Relaxed structures: In2Al5PAs6

Shear strain was applied to In2Al5PAs6 between [100] and [010]. The strain is the decrease of the right angle between them, in hundredths of a radian. Indices refer to the conventional cell of the ordered crystal (Cm). Only the atoms relaxed in the strained cells.

In2Al5PAs6 (Cm), +1.8% shear strain between [100] and [010], relaxed in r2SCAN (VASP):
14
Lattice="-6.7662 -2.0976 0 -6.7295 1.9762 0 1.2293 0.0111 -12.1935" pbc="T T T"
As -1.322 -0.014 -11.911
In -8.631 -0.073 -10.397
As -11.179 -0.105 -9.791
Al -4.936 -0.043 -8.509
As -7.365 -0.07 -8.093
Al -1.304 -0.009 -6.887
P -3.673 -0.035 -6.478
Al -11.002 -0.097 -5.295
As 0.05 -0.003 -4.824
Al -7.311 -0.064 -3.565
As -9.748 -0.091 -3.161
Al -3.633 -0.03 -1.904
As -6.03 -0.057 -1.482
In -13.462 -0.115 -0.01

In2Al5PAs6 (Cm), +1.8% shear strain between [100] and [010], relaxed in PBE (VASP):
14
Lattice="-6.8333 -2.1188 0 -6.7963 1.9961 0 1.2416 0.0112 -12.3142" pbc="T T T"
As -1.338 -0.015 -12.031
In -8.72 -0.074 -10.499
As -11.293 -0.105 -9.88
Al -4.984 -0.043 -8.582
As -7.44 -0.07 -8.168
Al -1.322 -0.009 -6.952
P -3.708 -0.036 -6.539
Al -11.108 -0.098 -5.354
As 0.053 -0.003 -4.875
Al -7.38 -0.064 -3.604
As -9.843 -0.092 -3.198
Al -3.667 -0.03 -1.929
As -6.088 -0.058 -1.499
In -13.596 -0.117 -0.009

In2Al5PAs6 (Cm), +3.6% shear strain between [100] and [010], relaxed in r2SCAN (VASP):
14
Lattice="-6.7845 -2.1583 0 -6.7112 1.9154 0 1.2293 0.0221 -12.1935" pbc="T T T"
As -1.323 -0.028 -11.911
In -8.631 -0.145 -10.398
As -11.178 -0.21 -9.791
Al -4.936 -0.087 -8.509
As -7.365 -0.139 -8.093
Al -1.304 -0.017 -6.887
P -3.672 -0.071 -6.478
Al -11.002 -0.193 -5.295
As 0.05 -0.007 -4.824
Al -7.311 -0.128 -3.565
As -9.748 -0.183 -3.161
Al -3.633 -0.06 -1.903
As -6.031 -0.114 -1.482
In -6.75 -2.145 -0.01

In2Al5PAs6 (Cm), +3.6% shear strain between [100] and [010], relaxed in PBE (VASP):
14
Lattice="-6.8518 -2.1801 0 -6.7778 1.9348 0 1.2416 0.0223 -12.3142" pbc="T T T"
As -1.338 -0.029 -12.031
In -8.719 -0.147 -10.499
As -11.292 -0.211 -9.88
Al -4.984 -0.087 -8.582
As -7.439 -0.141 -8.169
Al -1.322 -0.018 -6.952
P -3.708 -0.071 -6.539
Al -11.108 -0.195 -5.354
As 0.053 -0.007 -4.875
Al -7.381 -0.129 -3.604
As -9.843 -0.184 -3.198
Al -3.668 -0.06 -1.929
As -6.089 -0.115 -1.498
In -6.818 -2.167 -0.009

In2Al5PAs6 (Cm), +5.4% shear strain between [100] and [010], relaxed in r2SCAN (VASP):
14
Lattice="-6.8029 -2.219 0 -6.6929 1.8547 0 1.2293 0.0332 -12.1935" pbc="T T T"
As -1.323 -0.042 -11.911
In -8.631 -0.217 -10.398
As -11.177 -0.315 -9.791
Al -4.936 -0.13 -8.51
As -7.364 -0.209 -8.094
Al -1.304 -0.026 -6.887
P -3.672 -0.106 -6.478
Al -11.002 -0.29 -5.295
As 0.05 -0.01 -4.824
Al -7.312 -0.192 -3.565
As -9.749 -0.274 -3.161
Al -3.634 -0.089 -1.903
As -6.031 -0.17 -1.482
In -6.769 -2.199 -0.009

In2Al5PAs6 (Cm), +5.4% shear strain between [100] and [010], relaxed in PBE (VASP):
14
Lattice="-6.8703 -2.2414 0 -6.7592 1.8734 0 1.2416 0.0335 -12.3142" pbc="T T T"
As -1.339 -0.043 -12.032
In -8.719 -0.22 -10.499
As -11.292 -0.317 -9.881
Al -4.983 -0.131 -8.582
As -7.439 -0.212 -8.169
Al -1.322 -0.027 -6.952
P -3.708 -0.107 -6.54
Al -11.108 -0.293 -5.354
As 0.053 -0.01 -4.875
Al -7.381 -0.194 -3.604
As -9.843 -0.276 -3.198
Al -3.669 -0.09 -1.929
As -6.089 -0.173 -1.498
In -6.837 -2.223 -0.009
